MgTiCrO5 (P-1)

The starting structure is that of MnBiVO5 (P-1), with V replaced by Cr, Mn replaced by Mg, and Bi replaced by Ti.

Method
VASP relaxed the atoms and the lattice in PBE+U, with PBE PAW potentials (O, Mg, Ti_pv, Cr_pv), a 520 eV cutoff, Gaussian smearing of 0.05 eV, U = 3.7 eV on Cr d and 5×4×4 k-points along the computed cell's own vectors. r2SCAN was run once at that geometry, with no U, from the same starting spins. Its potential for Cr has the 3p shell in the core. The spins are collinear and spin–orbit coupling is left out, so no moment has an orbital part. An atom's moment is the part within a sphere round it, so the atoms' moments needn't add up to the cell's. In a test, such moments on V to Ni lay typically 0.2 to 0.4 μB from measured ordered moments. In a test, a search of spin orders like the one below ended with antiparallel spins for three in four known antiferromagnets, and with parallel ones for seven in eight ferromagnets.

Computing times, on virtual CPUs of a shared server
Method | k-points | Work | Runs | Total CPU time
PBE+U (VASP) | 5×4×4 | 1 cell of 16 atoms, relaxed | 3 | 53 min
r2SCAN (VASP) | 5×4×4 | 1 cell of 16 atoms, fixed geometry | 1 | 51 min
A total includes any relaxation, mostly from another method's geometry, and further runs for band edges, spin states, other properties or references, whose cells and meshes can differ.

The atoms moved far, or the cell changed much in shape, as it relaxed. So its bonds may not be those of the starting structure. The PBE+U formation energy is against the pure elements, each relaxed by the same method but with no U on Cr. It includes the fitted corrections of Wang et al. (2021) that the Materials Project uses: −0.687 eV for each O and −1.999 eV for each Cr. In a test on known compounds, such values lay typically 0.05 eV per atom from measured enthalpies, and over 0.18 in one case of ten. It doesn't show whether the crystal is stable against other compounds.

Results
Net spin moment of the 16-atom cell: PBE+U gives 4.00 μB, r2SCAN gives 3.99 μB
Formation energy: PBE+U gives −2.818 eV/atom
Volume: PBE+U gives 12.82 Å³ per atom

In PBE+U the state given has parallel spins, and a gap at the computed k-points. Its spins started with sizes of 0.6 μB on Ti and 4 μB on Cr. The crystal was first relaxed from a start with parallel spins, and one other pattern of signs was then tried at that geometry. The first state is the one given. The other had antiparallel spins that cancel, and lay 10 meV per atom of Cr above it. So small a difference leaves the true order open. The relaxation kept the symmetry of the atoms and their starting spins. Any distortions of under 0.02 Å were then averaged out.

Structure
The crystal is triclinic, P-1 (No. 2), with a = 5.276 Å, b = 5.975 Å, c = 7.120 Å, α = 102.7°, β = 107.3°, γ = 96.5°. These and the sites are of the conventional cell, and the computed one has 16 atoms.

Element | Site | Position | Spin moment in PBE+U (μB) | Spin moment in r2SCAN (μB)
O | 2i | 0.1279, 0.3569, 0.8519 | −0.01 | 0.01
O | 2i | 0.5286, 0.2029, 0.1232 | −0.04 | −0.02
O | 2i | 0.4153, 0.0889, 0.6513 | −0.06 | −0.04
O | 2i | 0.2439, 0.5223, 0.4961 | 0.00 | 0.00
O | 2i | 0.0149, 0.1305, 0.2174 | −0.04 | −0.03
Mg | 2i | 0.4101, 0.2066, 0.4048 | 0.00 | 0.00
Ti | 2i | 0.1187, 0.5768, 0.7233 | 0.04 | 0.06
Cr | 2i | 0.2914, 0.0891, 0.8532 | 2.06 | 1.96